Relaxed structures: TaNbN

In TaNbN, every Ta atom was replaced by Ru or Hf. Each began in the structure of TaNbN, and the atoms and the lattice relaxed within its symmetry.

TaNbN (P4/nmm), relaxed in PBE (VASP):
{"group": "P4/nmm", "origin": 2, "cell": {"a": 3.15, "c": 8.062}, "sites": [["N", "2c", 0.25, 0.25, 0.3818], ["Nb", "2c", 0.25, 0.25, 0.1021], ["Ta", "2c", 0.25, 0.25, 0.658]]}

TaNbN (P4/nmm), relaxed in LDA (SIESTA):
{"group": "P4/nmm", "origin": 2, "cell": {"a": 3.101, "c": 7.895}, "sites": [["N", "2c", 0.25, 0.25, 0.3801], ["Nb", "2c", 0.25, 0.25, 0.1012], ["Ta", "2c", 0.25, 0.25, 0.6572]]}

RuNbN (P4/nmm), unstable to distortion according to a learned potential, relaxed in PBEsol (our DFT code):
{"group": "P4/nmm", "origin": 2, "cell": {"a": 2.973, "c": 8.425}, "sites": [["N", "2c", 0.25, 0.25, 0.3696], ["Nb", "2c", 0.25, 0.25, 0.1322], ["Ru", "2c", 0.25, 0.25, 0.6386]]}

RuNbN (P4/nmm), unstable to distortion according to a learned potential, relaxed in PBE (VASP):
{"group": "P4/nmm", "origin": 2, "cell": {"a": 3.006, "c": 8.557}, "sites": [["N", "2c", 0.25, 0.25, 0.3691], ["Nb", "2c", 0.25, 0.25, 0.1317], ["Ru", "2c", 0.25, 0.25, 0.6392]]}

RuNbN (P4/nmm), unstable to distortion according to a learned potential, relaxed in r2SCAN (our DFT code):
{"group": "P4/nmm", "origin": 2, "cell": {"a": 3.008, "c": 8.425}, "sites": [["N", "2c", 0.25, 0.25, 0.3698], ["Nb", "2c", 0.25, 0.25, 0.1325], ["Ru", "2c", 0.25, 0.25, 0.64]]}

RuNbN (P4/nmm), unstable to distortion according to a learned potential, relaxed in LDA (SIESTA):
{"group": "P4/nmm", "origin": 2, "cell": {"a": 2.966, "c": 8.363}, "sites": [["N", "2c", 0.25, 0.25, 0.3712], ["Nb", "2c", 0.25, 0.25, 0.1315], ["Ru", "2c", 0.25, 0.25, 0.639]]}

HfNbN (P4/nmm), relaxed in PBE (VASP):
{"group": "P4/nmm", "origin": 2, "cell": {"a": 3.291, "c": 7.889}, "sites": [["Hf", "2c", 0.25, 0.25, 0.6453], ["N", "2c", 0.25, 0.25, 0.3683], ["Nb", "2c", 0.25, 0.25, 0.0877]]}

HfNbN (P4/nmm), relaxed in LDA (SIESTA):
{"group": "P4/nmm", "origin": 2, "cell": {"a": 3.232, "c": 7.758}, "sites": [["Hf", "2c", 0.25, 0.25, 0.6448], ["N", "2c", 0.25, 0.25, 0.3665], ["Nb", "2c", 0.25, 0.25, 0.0879]]}

HfNbN (P4/nmm), held on the lattice of TaNbN, relaxed in PBEsol (our DFT code):
{"group": "P4/nmm", "origin": 2, "cell": {"a": 3.121, "c": 7.914}, "sites": [["Hf", "2c", 0.25, 0.25, 0.6475], ["N", "2c", 0.25, 0.25, 0.3699], ["Nb", "2c", 0.25, 0.25, 0.09]]}

HfNbN (P4/nmm), held on the lattice of TaNbN, relaxed in PBE (VASP):
{"group": "P4/nmm", "origin": 2, "cell": {"a": 3.15, "c": 8.059}, "sites": [["Hf", "2c", 0.25, 0.25, 0.6472], ["N", "2c", 0.25, 0.25, 0.373], ["Nb", "2c", 0.25, 0.25, 0.0917]]}

HfNbN (P4/nmm), held on the lattice of TaNbN, relaxed in r2SCAN (our DFT code):
{"group": "P4/nmm", "origin": 2, "cell": {"a": 3.133, "c": 7.998}, "sites": [["Hf", "2c", 0.25, 0.25, 0.6518], ["N", "2c", 0.25, 0.25, 0.3736], ["Nb", "2c", 0.25, 0.25, 0.0884]]}

HfNbN (P4/nmm), held on the lattice of TaNbN, relaxed in LDA (SIESTA):
{"group": "P4/nmm", "origin": 2, "cell": {"a": 3.101, "c": 7.894}, "sites": [["Hf", "2c", 0.25, 0.25, 0.6469], ["N", "2c", 0.25, 0.25, 0.3709], ["Nb", "2c", 0.25, 0.25, 0.0915]]}
